Crystal record: MgGeCS (Pmm2)

MgGeCS was derived from ZnGeCS (Pmm2; itself made from ZnSnP2 by substitution) by replacing Zn by Mg.

GPAW relaxed the cell in PBEsol, with GPAW's PBE PAW data sets, plane waves to 550 eV, Gaussian smearing of 0.02 eV. That geometry also served for the hybrid HSE06+D3(BJ) (VASP). A copy was also relaxed with the machine-learned potential PET-MAD-S 1.6 and rev-vdW-DF2 (VASP).

Computing times, on virtual CPUs of a shared server
Method | k-points | One run
PBEsol (GPAW) | 9×8×6 | 38 s on 2 CPUs
rev-vdW-DF2 (VASP) | 9×8×6 | not given
HSE06+D3(BJ) (VASP) | 5×5×3 | not given
PET-MAD-S 1.6 | n/a | under 1 s on 1 CPU
One run is the wall time to compute the 4-atom cell from scratch, at fixed geometry with those k-points, plus any analysis of its bands, orbitals and charges, which differs between methods.

The formation energy's elemental references include diamond-cubic C and the S8 molecule.

The crystal is orthorhombic (Pmm2). Its primitive cell in extended XYZ format, in Å:
4
Lattice="3.3469 0 0 0 3.6305 0 0 0 5.5108" pbc="T T T"
C 0 1.815 1.495
S 1.673 0 4.012
Mg 0 0 0.311
Ge 1.673 1.815 2.449

Mg has 2 C at 2.17 and 2 S at 2.46 Å; Ge has 2 C at 1.93 and 2 S at 2.39 Å.

Property | PBEsol | HSE06+D3(BJ) | PET-MAD-S 1.6 | rev-vdW-DF2
Band gap (eV) | 0.39 | 1.20 | n/a | 0.49
Formation energy (eV/atom) | −0.049 | n/a | −0.157 | −0.128
Volume per atom (Å³) | 16.74 | n/a | 16.79 | 16.92
Bulk modulus (GPa) | 94 | n/a | 91 | n/a
Harmonic-mean electron mass (m_e) | 0.373 | n/a | n/a | 0.376
Shear modulus (GPa) | 41 | n/a | 47 | n/a
Debye temperature from elasticity (K) | 448 | n/a | 476 | n/a
Highest TO phonon at Γ (cm⁻¹) | 712 | n/a | 692 | n/a

In PBEsol the gap is indirect; the valence edge is mainly C p. Local-orbital PBE in the program CP2K has no result, as it failed a test of convergence.

At 0 K, PBEsol finds no imaginary vibration at the zone centre.